Computed properties of Ag4Cl2IBr (Ama2)

This crystal was built from Ag2ClBr (I-42d) by replacing 50% of the Br by I in an ordered pattern, then rearranging the Cl and I atoms into a pattern of space group Ama2.

The geometry is from HSE06 (VASP, 450 eV cutoff) under symmetry constraints. Single-point runs followed with G0W0@HSE06 (VASP). Values from r2SCAN (VASP) follow a separate relaxation.

Computing times, on virtual CPUs of a shared Intel Xeon server
Method | k-points | One run
HSE06 (VASP) | 2×2×2 | 6.4 min on 12 CPUs
r2SCAN (VASP) | 4×4×3 | 4.3 min on 4 CPUs
MVS (VASP) | 4×4×3 | 6.8 min on 2 CPUs
r2SCAN0 (VASP) | 2×2×2 | 4.4 min on 16 CPUs
G0W0@HSE06 (VASP) | 1×1×1 | 12 min on 12 CPUs
evGW0@PBEsol (VASP) | 1×1×1 | 9.9 min on 8 CPUs
One run is the wall time to compute the 16-atom cell from scratch, at fixed geometry with those k-points, plus any analysis of its bands, orbitals and charges, which differs between methods. Semilocal runs correct the energies, forces and stresses of HSE06 (VASP) for a coarse k-mesh, and a single run's time leaves them out.

The G0W0@HSE06 gap is rough, as its basis and k-mesh aren't fully converged. Spin-orbit coupling is left out of the properties listed below, though the crystal holds I. The formation energy's elemental references include the Br2 molecule and the I2 molecule. The HSE06 k-mesh is coarse, which can put its gap about 0.05 eV off.

Band gap (eV): HSE06 gives 2.29, G0W0@HSE06 gives 2.73, r2SCAN gives 1.40
Formation energy (eV/atom): HSE06 gives −0.554, r2SCAN gives −0.512
Volume per atom (Å³): HSE06 gives 30.63, r2SCAN gives 29.69
Harmonic-mean electron mass (m_e): r2SCAN gives 0.270

In HSE06 the gap is direct in this ordered cell; the valence edge is mainly I p and Ag d; the conduction edge is mainly Ag s. The self-consistent evGW0@PBEsol in the program VASP gives a band gap of 1.88 eV. The tight-binding model GFN1-xTB disagrees on the harmonic-mean electron mass, giving 0.742 m_e. PBEsol in the program VASP disagrees on the formation energy, giving −0.373 eV/atom.

At 0 K, the machine-learned potential PET-MAD-S 1.6 finds no imaginary vibration at the zone centre. In HSE06 another ordering, of space group C2, lies 6 meV/atom lower.

Orthorhombic, Ama2 (No. 40), with a = 8.864 Å, b = 8.846 Å, c = 12.500 Å
Cl 4a (0, 0, 0.4997), 4b (1/4, 0.245, 0.2498)
I 4a (0, 0, 0.0009)
Br 4b (3/4, 0.247, 1/4)
Ag 8c (0.007, 0.262, 0.1279), 4b (1/4, 0.005, 0.3802), 4b (1/4, 0.491, 0.3635)